Computed properties of InGaAl8N4P6 (Cm)

InGaAl8N4P6 was built from InAl4N2P3 (R3m; itself made from AlP by substitution) by replacing 50% of the In by Ga in an ordered pattern.

How was it computed?
We optimised the atoms and lattice with plane-wave PBEsol in VASP, keeping the symmetry. We then ran the hybrid HSE06 (VASP) on the result.

Computing times, on virtual CPUs of a shared Intel Xeon server
Method | k-points | One run
PBEsol (VASP) | 6×4×6 | 3.8 min on 4 CPUs
r2SCAN (VASP) | 6×4×6 | 3.3 min on 12 CPUs
HSE06 (VASP) | 4×2×4 | 25 min on 16 CPUs
One run is the wall time to compute the 20-atom cell from scratch, at fixed geometry with those k-points, plus any analysis of its bands, orbitals and charges, which differs between methods.

The formation energy's elemental references include orthorhombic P.

What does the calculation predict?
Property | Method and value
Band gap (eV) | PBEsol gives 0.00, HSE06 gives 0.36
Formation energy (eV/atom) | PBEsol gives −0.512
Volume per atom (Å³) | PBEsol gives 16.70

It has no band gap in PBEsol. VdW-DF2 in the program VASP disagrees on the formation energy, giving −0.695 eV/atom.

What is known of its stability?
At 0 K, the machine-learned potential MACE-MPA-0 finds no imaginary vibration in a supercell of 80 atoms. Its PBEsol energy of mixing from InAl4N2P3 and GaAl4N2P3 in the R3m structure is −5 meV/atom.

Where are the atoms?
The crystal is monoclinic (Cm). Its primitive cell in POSCAR format:
InGaAl8N4P6
1.0
-3.5991 0 0
0 -6.2392 0.0011
-1.7996 1.0373 14.8703
N Al P Ga In
4 8 6 1 1
Direct
0.6308 0.1434 0.7385
0.1324 0.602 0.7353
0.8228 0.7262 0.3544
0.3226 0.2241 0.3548
0.9973 0.008 0.0054
0.4981 0.4943 0.0037
0.6942 0.1083 0.6117
0.1955 0.5956 0.6091
0.3052 0.898 0.3897
0.8066 0.3964 0.3867
0.8866 0.7045 0.2268
0.3861 0.2037 0.2278
0.032 0.3236 0.936
0.5263 0.8242 0.9475
0.2255 0.9244 0.5489
0.7287 0.4239 0.5426
0.9186 0.028 0.1628
0.419 0.525 0.162
0.1117 0.3007 0.7767
0.6102 0.7957 0.7796